Crystal record: Na3LiF4 (Cmmm)

The starting structure is that of NaF (Fm-3m), with 1/4 of the Na replaced by Li in one ordered arrangement.

How was it computed?
PBEsol: plane-wave DFT (VASP), gave the structure
G0W0@PBE: many-body GW (VASP), at the PBEsol geometry
PET-MAD-S 1.6: machine-learned potential, relaxed for itself
r2SCAN: meta-GGA DFT (GPAW), at the PBEsol geometry

Computing times, on virtual CPUs of a shared Intel Xeon server
Method | k-points | One run
PBEsol (VASP) | 5×5×8 | not given
r2SCAN (GPAW) | 5×5×8 | 2.7 min on 2 CPUs
HSE06 (Quantum ESPRESSO) | 3×3×4 | not given
G0W0@PBE (VASP) | 2×2×4 | not given
PET-MAD-S 1.6 | n/a | under 1 s on 1 CPU
One run is the wall time to compute the 8-atom cell from scratch, at fixed geometry with those k-points, plus any analysis of its bands, orbitals and charges, which differs between methods.

The G0W0@PBE gap is rough, as its k-mesh is coarse.

Where are the atoms?
The crystal is orthorhombic (Cmmm). Its primitive cell in POSCAR format:
Na3LiF4
1.0
3.1846 -4.4854 0
3.1846 4.4854 0
0 0 3.1784
Li F Na
1 4 3
Direct
0.5 0.5 0.5
0.2659 0.2659 0
0.2609 0.7391 0.5
0.7391 0.2609 0.5
0.7341 0.7341 0
0.5 0 0
0 0 0.5
0 0.5 0

Na has 6 F at 2.24 to 2.34 Å; Li has 6 F at 2.14 to 2.18 Å.

What does the calculation predict?
Band gap (eV): PBEsol gives 6.54, G0W0@PBE gives 10.99, r2SCAN gives 7.53
Formation energy (eV/atom): PBEsol gives −2.744, PET-MAD-S 1.6 gives −2.987
Volume per atom (Å³): PBEsol gives 11.35, PET-MAD-S 1.6 gives 11.21
Bulk modulus (GPa): PBEsol gives 54, PET-MAD-S 1.6 gives 57
Harmonic-mean electron mass (m_e): PBEsol gives 0.606
Shear modulus (GPa): PBEsol gives 32, PET-MAD-S 1.6 gives 34

In PBEsol the gap is direct; the valence edge is mainly F p; the conduction edge is mainly Na s and F s.

What is known of its stability?
At 0 K, local-orbital AM05 in the program SIESTA finds it unstable, with imaginary vibration at the zone centre (down to 80i cm⁻¹).